Computed properties of PtCoNiPdSi8 (R3m)

PtCoNiPdSi8 was built from RuCoNi2Si8 (R-3m; itself made from CoSi2 by substitution) by replacing 50% of the Ni by Pd in an ordered pattern, then replacing Ru by Pt.

The DFT code relaxed the cell in PBE, with the DFT code's soft PAW datasets, plane waves to 420 eV, Gaussian smearing of 0.1 eV. A copy was also relaxed with the machine-learned potential PET-OMat-S and r2SCAN+rVV10.

Computing times, on virtual CPUs of a shared Intel Xeon (Granite Rapids) server
Method | k-points | One run
PBE | 9×9×9 | 4.8 min on 1 CPU
r2SCAN+rVV10 | 9×9×9 | 2.7 min on 2 CPUs
PET-OMat-S | n/a | under 1 s on 1 CPU
One run is the wall time to compute the 12-atom cell from scratch, at fixed geometry with those k-points, plus any analysis of its bands, orbitals and charges, which differs between methods.

The density of states is a broadened average over interpolated bands, and can be 20% or more from the value at the Fermi level itself. The properties listed below are for a state with no moment on Co or Ni.

Property | Method and value
Formation energy (eV/atom) | PBE gives −0.354, PET-OMat-S gives −0.353, r2SCAN+rVV10 gives −0.338
Volume per atom (Å³) | PBE gives 14.68, PET-OMat-S gives 14.62, r2SCAN+rVV10 gives 14.19
Bulk modulus (GPa) | PET-OMat-S gives 145
Density of states within 0.4 eV of E_F (states/eV per atom) | PBE gives 0.24, r2SCAN+rVV10 gives 0.18

It has no band gap in PBE.

At 0 K, PET-OMat-S finds no imaginary vibration at the zone centre.

{"space_group": "R3m (No. 160, hexagonal axes)", "abc_angstrom": [3.942, 3.942, 39.286], "angles": [90, 90, 120], "sites": [["Si", "3a", 0, 0, 0.3115], ["Si", "3a", 0, 0, 0.9374], ["Si", "3a", 0, 0, 0.0676], ["Si", "3a", 0, 0, 0.6933], ["Si", "3a", 0, 0, 0.8132], ["Si", "3a", 0, 0, 0.4396], ["Si", "3a", 0, 0, 0.5554], ["Si", "3a", 0, 0, 0.1819], ["Co", "3a", 0, 0, 0.4977], ["Pd", "3a", 0, 0, 0.248], ["Ni", "3a", 0, 0, 0.7522], ["Pt", "3a", 0, 0, 0.0023]]}